Relaxed structures: TiSnSe4

In TiSnSe4, every Ti atom was replaced by Zr or Hf. Each began in the structure of TiSnSe4, and the atoms and the lattice relaxed within its symmetry.

TiSnSe4 (Cmmm), unstable to distortion according to a learned potential, relaxed in PBEsol (VASP):
{"group": "Cmmm", "cell": {"a": 8.691, "b": 8.808, "c": 3.86}, "sites": [["Se", "4g", 0.2076, 0.5, 0], ["Se", "4j", 0, 0.1851, 0.5], ["Sn", "2c", 0, 0.5, 0.5], ["Ti", "2a", 0, 0, 0]]}

TiSnSe4 (Cmmm), unstable to distortion according to a learned potential, relaxed in LDA (SIESTA):
{"group": "Cmmm", "cell": {"a": 8.64, "b": 8.73, "c": 3.873}, "sites": [["Se", "4g", 0.2103, 0.5, 0], ["Se", "4j", 0, 0.1852, 0.5], ["Sn", "2c", 0, 0.5, 0.5], ["Ti", "2a", 0, 0, 0]]}

ZrSnSe4 (Cmmm), unstable to distortion according to a learned potential, relaxed in r2SCAN (VASP):
{"group": "Cmmm", "cell": {"a": 9.005, "b": 9.154, "c": 3.943}, "sites": [["Se", "4g", 0.1976, 0.5, 0], ["Se", "4j", 0, 0.1938, 0.5], ["Sn", "2c", 0, 0.5, 0.5], ["Zr", "2a", 0, 0, 0]]}

ZrSnSe4 (Cmmm), unstable to distortion according to a learned potential, relaxed in PBEsol (VASP):
{"group": "Cmmm", "cell": {"a": 8.941, "b": 9.098, "c": 3.918}, "sites": [["Se", "4g", 0.1998, 0.5, 0], ["Se", "4j", 0, 0.1942, 0.5], ["Sn", "2c", 0, 0.5, 0.5], ["Zr", "2a", 0, 0, 0]]}

ZrSnSe4 (Cmmm), unstable to distortion according to a learned potential, relaxed in LDA (SIESTA):
{"group": "Cmmm", "cell": {"a": 8.869, "b": 8.988, "c": 3.936}, "sites": [["Se", "4g", 0.2019, 0.5, 0], ["Se", "4j", 0, 0.1935, 0.5], ["Sn", "2c", 0, 0.5, 0.5], ["Zr", "2a", 0, 0, 0]]}

HfSnSe4 (Cmmm), unstable to distortion according to a learned potential, relaxed in LDA (SIESTA):
{"group": "Cmmm", "cell": {"a": 8.797, "b": 8.934, "c": 3.935}, "sites": [["Hf", "2a", 0, 0, 0], ["Se", "4g", 0.2033, 0.5, 0], ["Se", "4j", 0, 0.1908, 0.5], ["Sn", "2c", 0, 0.5, 0.5]]}

HfSnSe4 (Cmmm), held on the lattice of TiSnSe4, relaxed in r2SCAN (VASP):
{"group": "Cmmm", "cell": {"a": 8.773, "b": 8.897, "c": 3.868}, "sites": [["Hf", "2a", 0, 0, 0], ["Se", "4g", 0.2003, 0.5, 0], ["Se", "4j", 0, 0.1946, 0.5], ["Sn", "2c", 0, 0.5, 0.5]]}

HfSnSe4 (Cmmm), held on the lattice of TiSnSe4, relaxed in PBEsol (VASP):
{"group": "Cmmm", "cell": {"a": 8.691, "b": 8.808, "c": 3.86}, "sites": [["Hf", "2a", 0, 0, 0], ["Se", "4g", 0.2017, 0.5, 0], ["Se", "4j", 0, 0.195, 0.5], ["Sn", "2c", 0, 0.5, 0.5]]}

HfSnSe4 (Cmmm), held on the lattice of TiSnSe4, relaxed in LDA (SIESTA):
{"group": "Cmmm", "cell": {"a": 8.64, "b": 8.73, "c": 3.872}, "sites": [["Hf", "2a", 0, 0, 0], ["Se", "4g", 0.2035, 0.5, 0], ["Se", "4j", 0, 0.1937, 0.5], ["Sn", "2c", 0, 0.5, 0.5]]}
